Ga2Al2N3P (Cm)

The starting structure is that of GaN (P6_3mc), with 1/2 of the Ga replaced by Al and 1/4 of the N replaced by P in one ordered arrangement.

How was it computed?
We optimised the atoms and lattice with plane-wave PBE in VASP, keeping the symmetry. For comparison we relaxed it with the machine-learned potential MACE-MPA-0.

Computing times, on virtual CPUs of a shared server
Method | k-points | One run
PBE (VASP) | 11×7×11 | 4.5 min on 2 CPUs
MACE-MPA-0 | n/a | under 1 s on 1 CPU
One run is the wall time to compute the 8-atom cell from scratch, at fixed geometry with those k-points, plus any analysis of its bands, orbitals and charges, which differs between methods.

The density of states is a broadened average over interpolated bands, and can be 20% or more from the value at the Fermi level itself. The formation energy's elemental references include orthorhombic P.

Where are the atoms?
{"space_group": "Cm (No. 8)", "abc_angstrom": [12.341, 3.356, 5.8], "angles": [90, 116.65, 90], "sites": [["N", "2a", 0.1818, 0, 0.5033], ["N", "2a", 0.4407, 0, 0.0971], ["N", "2a", 0.6934, 0, 0.0346], ["Al", "2a", 0.7284, 0, 0.4004], ["Al", "2a", 0.5199, 0, 0.8833], ["P", "2a", 0.9341, 0, 0.6089], ["Ga", "2a", 0.252, 0, 0.9139], ["Ga", "2a", 0.9998, 0, 0.3085]]}

What is known of its stability?
At 0 K, MACE-MPA-0 finds no imaginary vibration in a supercell of 16 atoms.

What does the calculation predict?
Property | Method and value
Formation energy (eV/atom) | PBE gives −0.569, MACE-MPA-0 gives −0.640
Volume per atom (Å³) | PBE gives 13.42, MACE-MPA-0 gives 13.46
Bulk modulus (GPa) | MACE-MPA-0 gives 121
Density of states at E_F (states/eV per atom) | PBE gives 0.03

It has no band gap in PBE.